Relaxed structures: Rb2Sn2Cl3I3

In Rb2Sn2Cl3I3, every Sn atom was replaced by Ge or Sr. Each began in the structure of Rb2Sn2Cl3I3, and the atoms and the lattice relaxed within its symmetry.

Rb2Ge2Cl3I3 (Pmmm), held on the lattice of Rb2Sn2Cl3I3, relaxed in PBE (GPAW):
{"group": "Pmmm", "cell": {"a": 5.523, "b": 6.041, "c": 12.656}, "sites": [["Cl", "1b", 0.5, 0, 0], ["Cl", "1d", 0.5, 0, 0.5], ["Cl", "1g", 0, 0.5, 0.5], ["Ge", "1a", 0, 0, 0], ["Ge", "1c", 0, 0, 0.5], ["I", "1e", 0, 0.5, 0], ["I", "2q", 0, 0, 0.2593], ["Rb", "2t", 0.5, 0.5, 0.2925]]}
